Relaxed structures: Mg2ZnO3

In Mg2ZnO3, every Zn atom was replaced by Cd or Hg. Each began in the structure of Mg2ZnO3, and the atoms and the lattice relaxed within its symmetry.

Mg2ZnO3 (P-6m2), relaxed in SCAN+rVV10 (VASP):
{"group": "P-6m2", "cell": {"a": 3.463, "c": 12.667}, "sites": [["Mg", "1d", "1/3", "2/3", 0.5], ["Mg", "1e", "2/3", "1/3", 0], ["Mg", "2h", "1/3", "2/3", 0.1659], ["O", "1c", "1/3", "2/3", 0], ["O", "1f", "2/3", "1/3", 0.5], ["O", "2h", "1/3", "2/3", 0.3324], ["O", "2i", "2/3", "1/3", 0.1636], ["Zn", "2i", "2/3", "1/3", 0.3319]]}

Mg2CdO3 (P-6m2), relaxed in r2SCAN (VASP):
{"group": "P-6m2", "cell": {"a": 3.662, "c": 13.259}, "sites": [["Cd", "2i", "2/3", "1/3", 0.3261], ["Mg", "1d", "1/3", "2/3", 0.5], ["Mg", "1e", "2/3", "1/3", 0], ["Mg", "2h", "1/3", "2/3", 0.1557], ["O", "1c", "1/3", "2/3", 0], ["O", "1f", "2/3", "1/3", 0.5], ["O", "2h", "1/3", "2/3", 0.3268], ["O", "2i", "2/3", "1/3", 0.152]]}

Mg2CdO3 (P-6m2), relaxed in PBEsol (VASP):
{"group": "P-6m2", "cell": {"a": 3.661, "c": 13.262}, "sites": [["Cd", "2i", "2/3", "1/3", 0.3264], ["Mg", "1d", "1/3", "2/3", 0.5], ["Mg", "1e", "2/3", "1/3", 0], ["Mg", "2h", "1/3", "2/3", 0.1565], ["O", "1c", "1/3", "2/3", 0], ["O", "1f", "2/3", "1/3", 0.5], ["O", "2h", "1/3", "2/3", 0.3271], ["O", "2i", "2/3", "1/3", 0.1526]]}

Mg2CdO3 (P-6m2), relaxed in SCAN+rVV10 (VASP):
{"group": "P-6m2", "cell": {"a": 3.649, "c": 13.211}, "sites": [["Cd", "2i", "2/3", "1/3", 0.3262], ["Mg", "1d", "1/3", "2/3", 0.5], ["Mg", "1e", "2/3", "1/3", 0], ["Mg", "2h", "1/3", "2/3", 0.1559], ["O", "1c", "1/3", "2/3", 0], ["O", "1f", "2/3", "1/3", 0.5], ["O", "2h", "1/3", "2/3", 0.3269], ["O", "2i", "2/3", "1/3", 0.152]]}

Mg2HgO3 (P-6m2), unstable to distortion according to a learned potential, relaxed in PBEsol (VASP):
{"group": "P-6m2", "cell": {"a": 3.688, "c": 13.756}, "sites": [["Hg", "2i", "2/3", "1/3", 0.3236], ["Mg", "1d", "1/3", "2/3", 0.5], ["Mg", "1e", "2/3", "1/3", 0], ["Mg", "2h", "1/3", "2/3", 0.1507], ["O", "1c", "1/3", "2/3", 0], ["O", "1f", "2/3", "1/3", 0.5], ["O", "2h", "1/3", "2/3", 0.3219], ["O", "2i", "2/3", "1/3", 0.1466]]}

Mg2HgO3 (P-6m2), unstable to distortion according to a learned potential, relaxed in SCAN+rVV10 (VASP):
{"group": "P-6m2", "cell": {"a": 3.666, "c": 13.797}, "sites": [["Hg", "2i", "2/3", "1/3", 0.3226], ["Mg", "1d", "1/3", "2/3", 0.5], ["Mg", "1e", "2/3", "1/3", 0], ["Mg", "2h", "1/3", "2/3", 0.149], ["O", "1c", "1/3", "2/3", 0], ["O", "1f", "2/3", "1/3", 0.5], ["O", "2h", "1/3", "2/3", 0.3177], ["O", "2i", "2/3", "1/3", 0.1453]]}

Mg2CdO3 (P-6m2), held on the lattice of Mg2ZnO3, relaxed in r2SCAN (VASP):
{"group": "P-6m2", "cell": {"a": 3.475, "c": 12.712}, "sites": [["Cd", "2i", "2/3", "1/3", 0.3263], ["Mg", "1d", "1/3", "2/3", 0.5], ["Mg", "1e", "2/3", "1/3", 0], ["Mg", "2h", "1/3", "2/3", 0.1575], ["O", "1c", "1/3", "2/3", 0], ["O", "1f", "2/3", "1/3", 0.5], ["O", "2h", "1/3", "2/3", 0.3282], ["O", "2i", "2/3", "1/3", 0.1523]]}

Mg2CdO3 (P-6m2), held on the lattice of Mg2ZnO3, relaxed in PBEsol (VASP):
{"group": "P-6m2", "cell": {"a": 3.482, "c": 12.739}, "sites": [["Cd", "2i", "2/3", "1/3", 0.3266], ["Mg", "1d", "1/3", "2/3", 0.5], ["Mg", "1e", "2/3", "1/3", 0], ["Mg", "2h", "1/3", "2/3", 0.1581], ["O", "1c", "1/3", "2/3", 0], ["O", "1f", "2/3", "1/3", 0.5], ["O", "2h", "1/3", "2/3", 0.3286], ["O", "2i", "2/3", "1/3", 0.1529]]}

Mg2CdO3 (P-6m2), held on the lattice of Mg2ZnO3, relaxed in SCAN+rVV10 (VASP):
{"group": "P-6m2", "cell": {"a": 3.464, "c": 12.67}, "sites": [["Cd", "2i", "2/3", "1/3", 0.3267], ["Mg", "1d", "1/3", "2/3", 0.5], ["Mg", "1e", "2/3", "1/3", 0], ["Mg", "2h", "1/3", "2/3", 0.1577], ["O", "1c", "1/3", "2/3", 0], ["O", "1f", "2/3", "1/3", 0.5], ["O", "2h", "1/3", "2/3", 0.3285], ["O", "2i", "2/3", "1/3", 0.1525]]}
